Cubic CaLaSn4 from first principles

This crystal was modelled from CaLaAl4 (F-43m) by replacing Al by Sn.

The geometry is from r2SCAN (our DFT code, 500 eV cutoff) under symmetry constraints. Values from the hybrid HSE06 (our DFT code), PBEsol (our DFT code) and the machine-learned potential MACE-MPA-0 follow a separate relaxation.

Computing times, on virtual CPUs of a shared AMD EPYC server
Method | k-points | One run
r2SCAN (our DFT code) | 8×8×8 | 56 s on 1 CPU
r2SCAN (VASP) | 8×8×8 | not given
PBEsol (our DFT code) | 8×8×8 | 34 s on 1 CPU
r2SCAN+SOC (our DFT code) | 8×8×8 | 91 s on 1 CPU
mBEEF (VASP) | 8×8×8 | not given
HSE06 (our DFT code) | 7×7×7 | 49 s on 8 CPUs
MACE-MPA-0 | n/a | under 1 s on 1 CPU
One run is the wall time to compute the 6-atom cell from scratch, at fixed geometry with those k-points, plus any analysis of its bands, orbitals and charges, which differs between methods.

A machine-learned potential finds that this structure, once disturbed, distorts and gains at least 108 meV per atom. HSE06 tends to make a metal's bands too wide and its moments too large, so a GGA is often nearer to measurement. The density of states is a broadened average over interpolated bands, and can be 20% or more from the value at the Fermi level itself.

Formation energy (eV/atom): r2SCAN gives −0.416, HSE06 gives −0.414, PBEsol gives −0.476, MACE-MPA-0 gives −0.430
Volume per atom (Å³): r2SCAN gives 28.68, HSE06 gives 28.78, PBEsol gives 27.80, MACE-MPA-0 gives 29.33
Bulk modulus (GPa): MACE-MPA-0 gives 45
Density of states at E_F (states/eV per atom): r2SCAN gives 0.64, HSE06 gives 0.75, PBEsol gives 0.75
Highest phonon at Γ (cm⁻¹): HSE06 gives 143, PBEsol gives 162, MACE-MPA-0 gives 134

It has no band gap in r2SCAN. It has none in HSE06 either. With 11×11×11 k-points in place of 8×8×8, r2SCAN gives a density of states at E_F of 0.71 states/eV per atom.

At 0 K, PBEsol finds a vibration that is very soft or unstable.

The crystal is cubic (F-43m). Its primitive cell in fractional coordinates:
a, b, c = 6.243, 6.243, 6.243 Å; α, β, γ = 60°, 60°, 60°
Sn 0.3748 0.8756 0.3748
Sn 0.3748 0.3748 0.8756
Sn 0.3748 0.3748 0.3748
Sn 0.8756 0.3748 0.3748
Ca 0 0 0
La 0.75 0.75 0.75